PbCu2SiSe2Te2 (C2)

PbCu2SiSe2Te2 was built from BaAg2SiSe2Te2 (C2) by replacing Ag by Cu, then replacing Ba by Pb.

Our DFT code relaxed the cell in HSE06, with our DFT code's soft PAW datasets, plane waves to 420 eV, Gaussian smearing of 0.02 eV, and energies, forces and stresses corrected to twice the k-points along each axis by r2SCAN's change. A copy was also relaxed with r2SCAN (our DFT code), optB86b-vdW+U (VASP; U = 4 eV on Cu d) and the machine-learned potential PET-MAD-S 1.6.

Computing times, on virtual CPUs of a shared AMD EPYC server
Method | k-points | One run
HSE06 (our DFT code) | 3×3×3 | 97 s on 1 CPU
r2SCAN (our DFT code) | 5×5×5 | 1.8 min on 1 CPU
optB86b-vdW+U (VASP) | 5×5×5 | not given
r2SCAN+rVV10 (our DFT code) | 5×5×5 | 56 s on 1 CPU
DSH (VASP) | 3×3×3 | not given
PET-MAD-S 1.6 | n/a | under 1 s on 1 CPU
One run is the wall time to compute the 8-atom cell from scratch, at fixed geometry with those k-points, plus any analysis of its bands, orbitals and charges, which differs between methods. One run of DSH (VASP) leaves out the run for its permittivity. Semilocal runs correct the energies, forces and stresses of HSE06 (our DFT code) for a coarse k-mesh, and a single run's time leaves them out.

Spin-orbit coupling is left out of the properties listed below, though the crystal holds Pb and Te. The HSE06 k-mesh is coarse, which can put its gap about 0.05 eV off.

The crystal is monoclinic, C2 (No. 5), with a = 9.512 Å, b = 8.937 Å, c = 6.376 Å, β = 128.7°. Its sites are Si 2b (0, 0.202, 1/2); Se 4c (0.168, 0.054, 0.440); Cu 2a (0, 0.926, 0), 2a (0, 0.209, 0); Te 4c (0.307, 0.866, 0.091); Pb 2b (0, 0.652, 1/2). Si has 2 Se at 2.28 and 2 Te at 2.52 Å.

Property | HSE06 | r2SCAN | optB86b-vdW+U | PET-MAD-S 1.6
Band gap (eV) | 1.41 | 0.96 | 0.82 | n/a
Formation energy (eV/atom) | −0.299 | −0.242 | n/a | −0.251
Volume per atom (Å³) | 26.45 | 25.95 | 25.00 | 26.08
Harmonic-mean electron mass (m_e) | n/a | 0.304 | 0.234 | n/a
Harmonic-mean hole mass (m_e) | n/a | 0.83 | 0.74 | n/a
Highest TO phonon at Γ (cm⁻¹) | 396 | 383 | n/a | 386

Local-orbital PBEsol in the program CP2K disagrees on the harmonic-mean electron mass, giving 0.423 m_e. PBEsol in our DFT code disagrees on the harmonic-mean electron mass, giving 0.409 m_e.

At 0 K, HSE06 finds a vibration that is very soft or unstable.